Computed properties of NiIn2SnO6 (P-6m2)

The starting structure is that of InFeO3 (P6_3/mmc), with Fe replaced by equal parts of Ni and Sn in one ordered arrangement.

Method
VASP relaxed the cell in PBEsol, with PBE PAW potentials (O, Ni, In_d, Sn_d), a 520 eV cutoff, Gaussian smearing of 0.1 eV. A copy was also relaxed with the machine-learned potential PET-OMat-S.

Computing times, on virtual CPUs of a shared server
Method | k-points | One run
PBEsol (VASP) | 11×11×3 | 3.4 min on 1 CPU
LAK (VASP) | 11×11×3 | 6 min on 4 CPUs
PET-OMat-S | n/a | under 1 s on 1 CPU
One run is the wall time to compute the 10-atom cell from scratch, at fixed geometry with those k-points, plus any analysis of its bands, orbitals and charges, which differs between methods.

A machine-learned potential finds that this structure, once disturbed, distorts and gains at least 19 meV per atom. The density of states is a broadened average over interpolated bands, and can be 20% or more from the value at the Fermi level itself. The properties listed below are for a state with no moment on Ni.

Structure
The crystal is hexagonal (P-6m2). Its primitive cell in POSCAR format:
NiIn2SnO6
1.0
-3.5043 0 0
1.7522 -3.0348 0
0 0 11.602
O Ni In Sn
6 1 2 1
Direct
0.6667 0.3333 0.5
0.6667 0.3333 0
0.3333 0.6667 0.1772
0 0 0.6586
0.3333 0.6667 0.8228
0 0 0.3414
0 0 0.5
0.6667 0.3333 0.2775
0.6667 0.3333 0.7225
0.3333 0.6667 0

Properties
Method | Formation energy (eV/atom) | Volume per atom (Å³) | Bulk modulus (GPa) | Density of states at E_F (states/eV per atom)
PBEsol | −1.382 | 12.34 | n/a | 0.13
PET-OMat-S | n/a | 13.05 | 150 | n/a

It has no band gap in PBEsol, and the states at the Fermi level are mainly Ni d and O p.

Stability
At 0 K, PET-OMat-S finds it unstable, with imaginary vibration in a supercell of 40 atoms (down to 117i cm⁻¹).